Relaxed structures: In4Ga3P3As4

Hydrostatic pressure was applied to In4Ga3P3As4. The atoms and the lattice relaxed at each pressure.

In4Ga3P3As4 (R3m), relaxed in PBEsol (VASP):
{"group": "R3m", "cell": {"a": 4.111, "c": 70.718}, "sites": [["As", "3a", 0, 0, 0.1445], ["As", "3a", 0, 0, 0.4265], ["As", "3a", 0, 0, 0.7144], ["As", "3a", 0, 0, 0.8566], ["Ga", "3a", 0, 0, 0.1791], ["Ga", "3a", 0, 0, 0.3212], ["Ga", "3a", 0, 0, 0.7489], ["In", "3a", 0, 0, 0.0336], ["In", "3a", 0, 0, 0.4637], ["In", "3a", 0, 0, 0.6089], ["In", "3a", 0, 0, 0.8939], ["P", "3a", 0, 0, 0.2879], ["P", "3a", 0, 0, 0.573], ["P", "3a", 0, 0, 0.9976]]}

In4Ga3P3As4 (R3m), at 1.5 GPa, relaxed in HSE06 (VASP):
{"group": "R3m", "cell": {"a": 4.094, "c": 70.501}, "sites": [["As", "3a", 0, 0, 0.1434], ["As", "3a", 0, 0, 0.2855], ["As", "3a", 0, 0, 0.5734], ["As", "3a", 0, 0, 0.8556], ["Ga", "3a", 0, 0, 0.251], ["Ga", "3a", 0, 0, 0.6788], ["Ga", "3a", 0, 0, 0.821], ["In", "3a", 0, 0, 0.1062], ["In", "3a", 0, 0, 0.3911], ["In", "3a", 0, 0, 0.5363], ["In", "3a", 0, 0, 0.9663], ["P", "3a", 0, 0, 0.0023], ["P", "3a", 0, 0, 0.427], ["P", "3a", 0, 0, 0.7121]]}

In4Ga3P3As4 (R3m), at 1.5 GPa, relaxed in PBEsol (VASP):
{"group": "R3m", "cell": {"a": 4.08, "c": 70.233}, "sites": [["As", "3a", 0, 0, 0.1445], ["As", "3a", 0, 0, 0.4265], ["As", "3a", 0, 0, 0.7144], ["As", "3a", 0, 0, 0.8566], ["Ga", "3a", 0, 0, 0.1791], ["Ga", "3a", 0, 0, 0.3213], ["Ga", "3a", 0, 0, 0.749], ["In", "3a", 0, 0, 0.0336], ["In", "3a", 0, 0, 0.4637], ["In", "3a", 0, 0, 0.6089], ["In", "3a", 0, 0, 0.8939], ["P", "3a", 0, 0, 0.288], ["P", "3a", 0, 0, 0.573], ["P", "3a", 0, 0, 0.9976]]}

In4Ga3P3As4 (R3m), at 1.5 GPa, relaxed in r2SCAN (VASP):
{"group": "R3m", "cell": {"a": 4.092, "c": 70.477}, "sites": [["As", "3a", 0, 0, 0.1445], ["As", "3a", 0, 0, 0.4265], ["As", "3a", 0, 0, 0.7145], ["As", "3a", 0, 0, 0.8565], ["Ga", "3a", 0, 0, 0.179], ["Ga", "3a", 0, 0, 0.3212], ["Ga", "3a", 0, 0, 0.7489], ["In", "3a", 0, 0, 0.0337], ["In", "3a", 0, 0, 0.4637], ["In", "3a", 0, 0, 0.6089], ["In", "3a", 0, 0, 0.8938], ["P", "3a", 0, 0, 0.288], ["P", "3a", 0, 0, 0.573], ["P", "3a", 0, 0, 0.9977]]}

In4Ga3P3As4 (R3m), at 3 GPa, relaxed in HSE06 (VASP):
{"group": "R3m", "cell": {"a": 4.072, "c": 70.158}, "sites": [["As", "3a", 0, 0, 0.1434], ["As", "3a", 0, 0, 0.2855], ["As", "3a", 0, 0, 0.5734], ["As", "3a", 0, 0, 0.8555], ["Ga", "3a", 0, 0, 0.251], ["Ga", "3a", 0, 0, 0.6787], ["Ga", "3a", 0, 0, 0.821], ["In", "3a", 0, 0, 0.1062], ["In", "3a", 0, 0, 0.3911], ["In", "3a", 0, 0, 0.5363], ["In", "3a", 0, 0, 0.9663], ["P", "3a", 0, 0, 0.0023], ["P", "3a", 0, 0, 0.4271], ["P", "3a", 0, 0, 0.7121]]}

In4Ga3P3As4 (R3m), at 3 GPa, relaxed in PBEsol (VASP):
{"group": "R3m", "cell": {"a": 4.051, "c": 69.793}, "sites": [["As", "3a", 0, 0, 0.1446], ["As", "3a", 0, 0, 0.4265], ["As", "3a", 0, 0, 0.7145], ["As", "3a", 0, 0, 0.8566], ["Ga", "3a", 0, 0, 0.1791], ["Ga", "3a", 0, 0, 0.3213], ["Ga", "3a", 0, 0, 0.749], ["In", "3a", 0, 0, 0.0335], ["In", "3a", 0, 0, 0.4636], ["In", "3a", 0, 0, 0.6089], ["In", "3a", 0, 0, 0.8938], ["P", "3a", 0, 0, 0.288], ["P", "3a", 0, 0, 0.573], ["P", "3a", 0, 0, 0.9975]]}

In4Ga3P3As4 (R3m), at 3 GPa, relaxed in r2SCAN (VASP):
{"group": "R3m", "cell": {"a": 4.065, "c": 70.059}, "sites": [["As", "3a", 0, 0, 0.1446], ["As", "3a", 0, 0, 0.4265], ["As", "3a", 0, 0, 0.7146], ["As", "3a", 0, 0, 0.8565], ["Ga", "3a", 0, 0, 0.179], ["Ga", "3a", 0, 0, 0.3213], ["Ga", "3a", 0, 0, 0.749], ["In", "3a", 0, 0, 0.0337], ["In", "3a", 0, 0, 0.4637], ["In", "3a", 0, 0, 0.6089], ["In", "3a", 0, 0, 0.8937], ["P", "3a", 0, 0, 0.288], ["P", "3a", 0, 0, 0.573], ["P", "3a", 0, 0, 0.9977]]}

In4Ga3P3As4 (R3m), at 4.5 GPa, relaxed in HSE06 (VASP):
{"group": "R3m", "cell": {"a": 4.042, "c": 69.678}, "sites": [["As", "3a", 0, 0, 0.1435], ["As", "3a", 0, 0, 0.2855], ["As", "3a", 0, 0, 0.5735], ["As", "3a", 0, 0, 0.8555], ["Ga", "3a", 0, 0, 0.251], ["Ga", "3a", 0, 0, 0.6786], ["Ga", "3a", 0, 0, 0.821], ["In", "3a", 0, 0, 0.1063], ["In", "3a", 0, 0, 0.3912], ["In", "3a", 0, 0, 0.5364], ["In", "3a", 0, 0, 0.9663], ["P", "3a", 0, 0, 0.0023], ["P", "3a", 0, 0, 0.427], ["P", "3a", 0, 0, 0.712]]}

In4Ga3P3As4 (R3m), at 4.5 GPa, relaxed in PBEsol (VASP):
{"group": "R3m", "cell": {"a": 4.025, "c": 69.406}, "sites": [["As", "3a", 0, 0, 0.1434], ["As", "3a", 0, 0, 0.2855], ["As", "3a", 0, 0, 0.5735], ["As", "3a", 0, 0, 0.8554], ["Ga", "3a", 0, 0, 0.251], ["Ga", "3a", 0, 0, 0.6786], ["Ga", "3a", 0, 0, 0.8209], ["In", "3a", 0, 0, 0.1062], ["In", "3a", 0, 0, 0.3911], ["In", "3a", 0, 0, 0.5364], ["In", "3a", 0, 0, 0.9665], ["P", "3a", 0, 0, 0.0025], ["P", "3a", 0, 0, 0.427], ["P", "3a", 0, 0, 0.712]]}

In4Ga3P3As4 (R3m), at 6 GPa, relaxed in HSE06 (VASP):
{"group": "R3m", "cell": {"a": 4.02, "c": 69.348}, "sites": [["As", "3a", 0, 0, 0.1445], ["As", "3a", 0, 0, 0.4265], ["As", "3a", 0, 0, 0.7146], ["As", "3a", 0, 0, 0.8565], ["Ga", "3a", 0, 0, 0.179], ["Ga", "3a", 0, 0, 0.3214], ["Ga", "3a", 0, 0, 0.7491], ["In", "3a", 0, 0, 0.0336], ["In", "3a", 0, 0, 0.4636], ["In", "3a", 0, 0, 0.6088], ["In", "3a", 0, 0, 0.8937], ["P", "3a", 0, 0, 0.288], ["P", "3a", 0, 0, 0.573], ["P", "3a", 0, 0, 0.9976]]}

In4Ga3P3As4 (R3m), at 6 GPa, relaxed in PBEsol (VASP):
{"group": "R3m", "cell": {"a": 4.002, "c": 69.051}, "sites": [["As", "3a", 0, 0, 0.1434], ["As", "3a", 0, 0, 0.2854], ["As", "3a", 0, 0, 0.5735], ["As", "3a", 0, 0, 0.8553], ["Ga", "3a", 0, 0, 0.2509], ["Ga", "3a", 0, 0, 0.6786], ["Ga", "3a", 0, 0, 0.8209], ["In", "3a", 0, 0, 0.1063], ["In", "3a", 0, 0, 0.3911], ["In", "3a", 0, 0, 0.5365], ["In", "3a", 0, 0, 0.9666], ["P", "3a", 0, 0, 0.0025], ["P", "3a", 0, 0, 0.427], ["P", "3a", 0, 0, 0.7119]]}

In4Ga3P3As4 (R3m), at 6 GPa, relaxed in r2SCAN (VASP):
{"group": "R3m", "cell": {"a": 4.016, "c": 69.317}, "sites": [["As", "3a", 0, 0, 0.1446], ["As", "3a", 0, 0, 0.4265], ["As", "3a", 0, 0, 0.7146], ["As", "3a", 0, 0, 0.8565], ["Ga", "3a", 0, 0, 0.1791], ["Ga", "3a", 0, 0, 0.3214], ["Ga", "3a", 0, 0, 0.749], ["In", "3a", 0, 0, 0.0336], ["In", "3a", 0, 0, 0.4636], ["In", "3a", 0, 0, 0.6089], ["In", "3a", 0, 0, 0.8937], ["P", "3a", 0, 0, 0.2881], ["P", "3a", 0, 0, 0.573], ["P", "3a", 0, 0, 0.9976]]}
